Relaxed structures: Ag3CuO2

In Ag3CuO2, one Cu atom in 4 was replaced by Zn or Hg. All runs used one cell of 24 atoms, in which the atoms and the lattice relaxed.

Ag3CuO2 (R-3m), relaxed in r2SCAN (VASP):
{"group": "R-3m", "cell": {"a": 6.967, "c": 7.101}, "sites": [["Ag", "9d", 0, 0.5, 0.5], ["Cu", "3b", 0, 0, 0.5], ["O", "6c", 0, 0, 0.2457]]}

Zn substituting for Cu in Ag3CuO2 (R-3m), 1 in 4, relaxed in r2SCAN (VASP):
{"group": "R-3m", "cell": {"a": 13.961, "c": 7.216}, "sites": [["Ag", "18g", 0, 0.2471, 0.5], ["Ag", "18h", 0.0841, 0.1683, 0.1606], ["Cu", "9d", 0, 0.5, 0.5], ["O", "6c", 0, 0, 0.2481], ["O", "18h", 0.0027, 0.5014, 0.2495], ["Zn", "3b", 0, 0, 0.5]]}

Zn substituting for Cu in Ag3CuO2 (R-3m), 1 in 4, relaxed in PBEsol (VASP):
{"group": "R-3m", "cell": {"a": 13.819, "c": 7.14}, "sites": [["Ag", "18g", 0, 0.2463, 0.5], ["Ag", "18h", 0.0841, 0.1682, 0.1605], ["Cu", "9d", 0, 0.5, 0.5], ["O", "6c", 0, 0, 0.2449], ["O", "18h", 0.0026, 0.5013, 0.2479], ["Zn", "3b", 0, 0, 0.5]]}

Hg substituting for Cu in Ag3CuO2 (R-3m), 1 in 4, relaxed in r2SCAN (VASP):
{"group": "R-3m", "cell": {"a": 13.835, "c": 7.519}, "sites": [["Ag", "18g", 0, 0.2459, 0.5], ["Ag", "18h", 0.0854, 0.1707, 0.1475], ["Cu", "9d", 0, 0.5, 0.5], ["Hg", "3b", 0, 0, 0.5], ["O", "6c", 0, 0, 0.2198], ["O", "18h", 0.0066, 0.5033, 0.2594]]}

Hg substituting for Cu in Ag3CuO2 (R-3m), 1 in 4, relaxed in PBEsol (VASP):
{"group": "R-3m", "cell": {"a": 13.668, "c": 7.475}, "sites": [["Ag", "18g", 0, 0.2446, 0.5], ["Ag", "18h", 0.0854, 0.1708, 0.1475], ["Cu", "9d", 0, 0.5, 0.5], ["Hg", "3b", 0, 0, 0.5], ["O", "6c", 0, 0, 0.2183], ["O", "18h", 0.0066, 0.5033, 0.259]]}
